Relaxed structures: Hf4S5Te3

In Hf4S5Te3, one Te atom in 6 (site 3 of 3) was replaced by Se or Sb. All runs used one cell of 24 atoms, in which the atoms and the lattice relaxed.

Hf4S5Te3 (Pm), relaxed in rVV10:
{"group": "Pm", "cell": {"a": 6.541, "b": 3.793, "c": 12.762, "beta": 92.66}, "sites": [["Hf", "1a", 0.4628, 0, 0.5024], ["Hf", "1a", 0.5283, 0, 0.9884], ["Hf", "1b", 0.0168, 0.5, 0.9894], ["Hf", "1b", 0.9895, 0.5, 0.5045], ["S", "1a", 0.1478, 0, 0.6139], ["S", "1a", 0.8525, 0, 0.8808], ["S", "1b", 0.3047, 0.5, 0.3937], ["S", "1b", 0.3423, 0.5, 0.8823], ["S", "1b", 0.697, 0.5, 0.099], ["Te", "1a", 0.2061, 0, 0.1404], ["Te", "1a", 0.7932, 0, 0.3562], ["Te", "1b", 0.6589, 0.5, 0.6491]]}

Hf4S5Te3 (Pm), relaxed in HSE06+D3(BJ):
{"group": "Pm", "cell": {"a": 6.391, "b": 3.714, "c": 12.267, "beta": 92.56}, "sites": [["Hf", "1a", 0.4665, 0, 0.5021], ["Hf", "1a", 0.5251, 0, 0.9884], ["Hf", "1b", 0.0148, 0.5, 0.9907], ["Hf", "1b", 0.9913, 0.5, 0.5041], ["S", "1a", 0.1511, 0, 0.618], ["S", "1a", 0.8504, 0, 0.8777], ["S", "1b", 0.3072, 0.5, 0.3893], ["S", "1b", 0.3396, 0.5, 0.8781], ["S", "1b", 0.6933, 0.5, 0.1031], ["Te", "1a", 0.2031, 0, 0.144], ["Te", "1a", 0.7973, 0, 0.3526], ["Te", "1b", 0.6603, 0.5, 0.6517]]}

Se substituting for Te (site 3 of 3) in Hf4S5Te3 (Pm), 1 in 6, relaxed in rVV10:
24
Lattice="-6.5205 3.7778 -0.1278 6.5205 3.7778 0.1278 -0.2451 -3.7778 -12.694" pbc="T T T"
S 1.798 -1.89 -11.35
S 1.798 1.89 -11.35
Se -1.499 0 -11.17
Te 5.012 0 -10.765
Te 1.133 0 -8.173
Te 1.144 3.778 -8.16
S -2.176 1.885 -7.767
S 4.344 1.893 -7.639
Hf -3.17 0 -6.391
Hf -6.608 1.888 -6.422
Hf -3.182 3.778 -6.401
Hf -0.088 1.89 -6.295
S -1.085 0 -4.914
S -1.09 3.778 -4.92
Te -4.4 1.892 -4.538
Te 2.12 1.886 -4.41
S -5.564 3.778 -1.582
S -2.241 1.882 -1.53
S 0.967 3.778 -1.482
S -2.241 5.674 -1.53
Hf -3.389 3.778 -0.157
Hf -0.093 1.906 -0.093
Hf 3.109 3.778 -0.064
Hf -0.093 5.649 -0.093

Se substituting for Te (site 3 of 3) in Hf4S5Te3 (Pm), 1 in 6, relaxed in HSE06+D3(BJ):
24
Lattice="-6.3757 3.6989 -0.1154 6.3757 3.6989 0.1154 -0.2249 -3.6989 -12.212" pbc="T T T"
S 1.796 -1.849 -10.873
S 1.796 1.849 -10.873
Se -1.435 0 -10.698
Te 4.931 0 -10.323
Te 1.09 0 -7.904
Te 1.102 3.699 -7.889
S -2.134 1.844 -7.523
S 4.242 1.855 -7.407
Hf -3.125 3.699 -6.16
Hf -3.113 0 -6.146
Hf -0.09 1.851 -6.056
Hf -0.09 5.547 -6.056
S -1.073 0 -4.674
S -1.079 3.699 -4.682
Te -4.303 1.854 -4.33
Te 2.073 1.845 -4.214
S -5.427 3.699 -1.554
S -2.175 1.846 -1.518
S 0.956 3.699 -1.467
S -2.175 5.552 -1.518
Hf -3.297 3.699 -0.151
Hf -0.078 1.867 -0.075
Hf 3.058 3.699 -0.068
Hf -0.078 5.531 -0.075

Sb substituting for Te (site 3 of 3) in Hf4S5Te3 (Pm), 1 in 6, relaxed in rVV10:
24
Lattice="-6.5587 3.7325 -0.1109 6.5587 3.7325 0.1109 -0.211 -3.7325 -12.8261" pbc="T T T"
S 1.817 -1.856 -11.523
S 1.817 1.856 -11.523
Sb -1.542 0 -10.963
Te 5.047 0 -10.911
Te 1.179 0 -8.245
Te 1.2 3.732 -8.234
S -2.146 1.861 -7.815
S 4.413 1.872 -7.704
Hf -6.608 1.868 -6.462
Hf -3.157 0 -6.419
Hf -0.05 1.864 -6.351
Hf -3.146 3.732 -6.442
S -1.056 0 -4.957
S -1.061 3.732 -4.96
Te -4.395 1.871 -4.568
Te 2.164 1.861 -4.457
S -2.268 1.852 -1.562
S -5.627 3.732 -1.63
S -2.268 5.613 -1.562
S 0.96 3.732 -1.55
Hf -0.085 1.881 -0.163
Hf -3.423 3.732 -0.214
Hf -0.085 5.584 -0.163
Hf 3.093 3.732 -0.104

Sb substituting for Te (site 3 of 3) in Hf4S5Te3 (Pm), 1 in 6, relaxed in HSE06+D3(BJ):
24
Lattice="-6.4128 3.6389 -0.0983 6.4128 3.6389 0.0983 -0.1902 -3.6389 -12.3306" pbc="T T T"
S 1.81 -1.807 -11.025
S 1.81 1.807 -11.025
Sb -1.478 0 -10.488
Te 4.962 0 -10.446
Te 1.137 0 -7.979
Te 1.164 3.639 -7.965
S -2.099 1.811 -7.57
S 4.314 1.828 -7.472
Hf -3.097 0 -6.172
Hf -6.463 1.822 -6.207
Hf -3.088 3.639 -6.199
Hf -0.05 1.817 -6.109
S -1.044 0 -4.71
S -1.051 3.639 -4.716
Te -4.299 1.826 -4.353
Te 2.114 1.813 -4.254
S -2.2 1.808 -1.551
S -5.49 3.639 -1.598
S -2.2 5.47 -1.551
S 0.952 3.639 -1.534
Hf -3.332 3.639 -0.193
Hf -0.072 1.835 -0.14
Hf 3.044 3.639 -0.106
Hf -0.072 5.442 -0.14
